Computed properties of HfTiNbN3 (P3m1)

The starting structure is that of TiN (Fm-3m), with 1/3 of the Ti replaced by Hf and 1/3 of the Ti replaced by Nb in one ordered arrangement.

Method
The geometry is from LDA (VASP, 520 eV cutoff) under symmetry constraints. Values from the machine-learned potential SevenNet-l3i5 follow a separate relaxation.

Computing times, on virtual CPUs of a shared Intel Xeon (Granite Rapids) server
Method | k-points | One run
LDA (VASP) | 14×14×5 | not given
r2SCAN (our DFT code) | 14×14×5 | 2.4 min on 1 CPU
SevenNet-l3i5 | n/a | under 1 s on 1 CPU
One run is the wall time to compute the 6-atom cell from scratch, at fixed geometry with those k-points, plus any analysis of its bands, orbitals and charges, which differs between methods.

The density of states is a broadened average over interpolated bands, and can be 20% or more from the value at the Fermi level itself.

Structure
The crystal is trigonal (P3m1). Its primitive cell in fractional coordinates:
a, b, c = 3.072, 3.072, 7.501 Å; α, β, γ = 90°, 90°, 120°
N 0.3333 0.6667 0.8447
N 0 0 0.5005
N 0.6667 0.3333 0.1572
Ti 0 0 0.9932
Nb 0.6667 0.3333 0.6748
Hf 0.3333 0.6667 0.3297

Properties
Formation energy (eV/atom): LDA gives −1.939, SevenNet-l3i5 gives −1.484
Volume per atom (Å³): LDA gives 10.22, SevenNet-l3i5 gives 10.89
Bulk modulus (GPa): SevenNet-l3i5 gives 239
Density of states at E_F (states/eV per atom): LDA gives 0.37

It has no band gap in LDA, and the states at the Fermi level are mainly Ti d and Nb d.

Stability
At 0 K, SevenNet-l3i5 finds it unstable, with imaginary vibration in a supercell of 24 atoms (down to 71i cm⁻¹).